Relaxed structures: CaMoO4

In CaMoO4, every Mo atom was replaced by Se or W. Each began in the structure of CaMoO4, and the atoms and the lattice relaxed within its symmetry.

CaSeO4 (I41/a), relaxed in PBE (VASP):
{"group": "I4_1/a", "origin": 2, "cell": {"a": 5.119, "c": 11.888}, "sites": [["Ca", "4a", 0, 0.25, 0.125], ["O", "16f", 0.1329, 0.4926, 0.7008], ["Se", "4b", 0, 0.25, 0.625]]}

CaWO4 (I41/a), relaxed in PBE (VASP):
{"group": "I4_1/a", "origin": 2, "cell": {"a": 5.315, "c": 11.524}, "sites": [["Ca", "4b", 0, 0.25, 0.625], ["O", "16f", 0.1504, 0.4926, 0.2106], ["W", "4a", 0, 0.25, 0.125]]}

CaSeO4 (I41/a), held on the lattice of CaMoO4, relaxed in PBE (VASP):
{"group": "I4_1/a", "origin": 2, "cell": {"a": 5.289, "c": 11.574}, "sites": [["Ca", "4b", 0, 0.25, 0.625], ["O", "16f", 0.1252, 0.4887, 0.2024], ["Se", "4a", 0, 0.25, 0.125]]}
